Crystal record: Cu3AuAg2In4Sn2 (Fmm2)

Cu3AuAg2In4Sn2 was derived from Au2AgIn2Sn (P-4m2; itself made from AuIn2 by substitution) by replacing 75% of the Au by Cu in an ordered pattern.

How was it computed?
We optimised the atoms and lattice with plane-wave r2SCAN in our DFT code, keeping the symmetry. For comparison we relaxed it with PBEsol (VASP) and the machine-learned potential PET-OMAD-S.

Computing times, on virtual CPUs of a shared AMD EPYC server
Method | k-points | One run
r2SCAN (our DFT code) | 5×5×5 | 2.2 min on 1 CPU
PBEsol (VASP) | 5×5×5 | not given
r2SCAN+SOC (our DFT code) | 5×5×5 | 2.8 min on 2 CPUs
HSE06 (our DFT code) | 5×5×5 | 69 s on 8 CPUs
PET-OMAD-S | n/a | under 1 s on 1 CPU
One run is the wall time to compute the 12-atom cell from scratch, at fixed geometry with those k-points, plus any analysis of its bands, orbitals and charges, which differs between methods.

The density of states is a broadened average over interpolated bands, and can be 20% or more from the value at the Fermi level itself. The k-mesh alone can make changes of about 3% in the density of states, so its trend here is hardly resolved.

What does the calculation predict?
Property | Method and value
Formation energy (eV/atom) | r2SCAN gives −0.023, PBEsol gives −0.019, PET-OMAD-S gives −0.010
Volume per atom (Å³) | r2SCAN gives 20.79, PBEsol gives 20.37, PET-OMAD-S gives 20.33
Bulk modulus (GPa) | PET-OMAD-S gives 76
Density of states within 0.4 eV of E_F (states/eV per atom) | r2SCAN gives 0.33, PBEsol gives 0.34

It has no band gap in r2SCAN, and the states at the Fermi level are mainly In p and Sn p. It has none in HSE06 either.

What is known of its stability?
At 0 K, PET-OMAD-S finds no imaginary vibration in a supercell of 48 atoms.

Where are the atoms?
The crystal is orthorhombic (Fmm2). Its primitive cell in POSCAR format:
Cu3AuAg2In4Sn2
1.0
-4.4832 4.4929 0
-4.4832 -4.4929 0
4.4832 0 6.1928
Ag In Sn Cu Au
2 4 2 3 1
Direct
0.2664 0.2417 0.508
0.7417 0.7664 0.508
0.2629 0.7629 0.5051
0.7422 0.2422 0.5051
0.0024 0.5024 0.9938
0.4914 0.9914 0.9938
0.0017 0.9902 0.9919
0.4902 0.5017 0.9919
0.1266 0.1266 0.7532
0.6266 0.6266 0.7532
0.3711 0.8711 0.2423
0.8768 0.3768 0.2536